Relaxed structures: BaAg2SiS3Se

In BaAg2SiS3Se, every S atom was replaced by O or Te. Each began in the structure of BaAg2SiS3Se, and the atoms and the lattice relaxed within its symmetry.

BaAg2SiS3Se (Cmm2), relaxed in WC (SIESTA):
{"group": "Cmm2", "cell": {"a": 9.559, "b": 9.675, "c": 7.926}, "sites": [["Ag", "4c", 0.25, 0.25, 0.5079], ["Ag", "4c", 0.25, 0.25, 0.957], ["Ba", "2a", 0, 0, 0.2464], ["Ba", "2b", 0, 0.5, 0.74], ["S", "4d", 0.1857, 0, 0.891], ["S", "4d", 0.1875, 0.5, 0.4047], ["S", "4e", 0, 0.1856, 0.5883], ["Se", "4e", 0, 0.3068, 0.0894], ["Si", "2a", 0, 0, 0.739], ["Si", "2b", 0, 0.5, 0.2558]]}

BaAg2SiO3Se (Cmm2), unstable to distortion according to a learned potential, relaxed in PBEsol (our DFT code):
{"group": "Cmm2", "cell": {"a": 7.846, "b": 9.413, "c": 7.572}, "sites": [["Ag", "4c", 0.25, 0.25, 0.0813], ["Ag", "4c", 0.25, 0.25, 0.4563], ["Ba", "2a", 0, 0, 0.2649], ["Ba", "2b", 0, 0.5, 0.7238], ["O", "4d", 0.1727, 0, 0.5844], ["O", "4d", 0.1767, 0.5, 0.1672], ["O", "4e", 0, 0.3553, 0.4155], ["Se", "4e", 0, 0.1943, 0.8805], ["Si", "2a", 0, 0, 0.7019], ["Si", "2b", 0, 0.5, 0.2816]]}

BaAg2SiO3Se (Cmm2), unstable to distortion according to a learned potential, relaxed in r2SCAN (our DFT code):
{"group": "Cmm2", "cell": {"a": 7.887, "b": 9.528, "c": 7.622}, "sites": [["Ag", "4c", 0.25, 0.25, 0.0838], ["Ag", "4c", 0.25, 0.25, 0.4603], ["Ba", "2a", 0, 0, 0.2639], ["Ba", "2b", 0, 0.5, 0.7251], ["O", "4d", 0.1705, 0, 0.5838], ["O", "4d", 0.1746, 0.5, 0.1677], ["O", "4e", 0, 0.3577, 0.4132], ["Se", "4e", 0, 0.192, 0.8769], ["Si", "2a", 0, 0, 0.7001], ["Si", "2b", 0, 0.5, 0.282]]}

BaAg2SiTe3Se (Cmm2), relaxed in PBEsol (our DFT code):
{"group": "Cmm2", "cell": {"a": 10.309, "b": 10.552, "c": 8.636}, "sites": [["Ag", "4c", 0.25, 0.25, 0.5218], ["Ag", "4c", 0.25, 0.25, 0.9783], ["Ba", "2a", 0, 0, 0.2511], ["Ba", "2b", 0, 0.5, 0.763], ["Se", "4d", 0.1872, 0, 0.9251], ["Si", "2a", 0, 0, 0.7827], ["Si", "2b", 0, 0.5, 0.252], ["Te", "4d", 0.1973, 0.5, 0.4205], ["Te", "4e", 0, 0.1931, 0.6123], ["Te", "4e", 0, 0.3025, 0.0887]]}

BaAg2SiTe3Se (Cmm2), relaxed in r2SCAN (our DFT code):
{"group": "Cmm2", "cell": {"a": 10.423, "b": 10.711, "c": 8.858}, "sites": [["Ag", "4c", 0.25, 0.25, 0.5187], ["Ag", "4c", 0.25, 0.25, 0.9887], ["Ba", "2a", 0, 0, 0.2467], ["Ba", "2b", 0, 0.5, 0.7624], ["Se", "4d", 0.1841, 0, 0.9197], ["Si", "2a", 0, 0, 0.7802], ["Si", "2b", 0, 0.5, 0.2533], ["Te", "4d", 0.1957, 0.5, 0.4161], ["Te", "4e", 0, 0.1913, 0.6142], ["Te", "4e", 0, 0.3063, 0.0925]]}

BaAg2SiTe3Se (Cmm2), relaxed in WC (SIESTA):
{"group": "Cmm2", "cell": {"a": 10.383, "b": 10.615, "c": 8.452}, "sites": [["Ag", "4c", 0.25, 0.25, 0.5257], ["Ag", "4c", 0.25, 0.25, 0.969], ["Ba", "2a", 0, 0, 0.2543], ["Ba", "2b", 0, 0.5, 0.7632], ["Se", "4d", 0.1883, 0, 0.9285], ["Si", "2a", 0, 0, 0.7836], ["Si", "2b", 0, 0.5, 0.2517], ["Te", "4d", 0.198, 0.5, 0.4231], ["Te", "4e", 0, 0.1938, 0.6109], ["Te", "4e", 0, 0.3008, 0.0875]]}
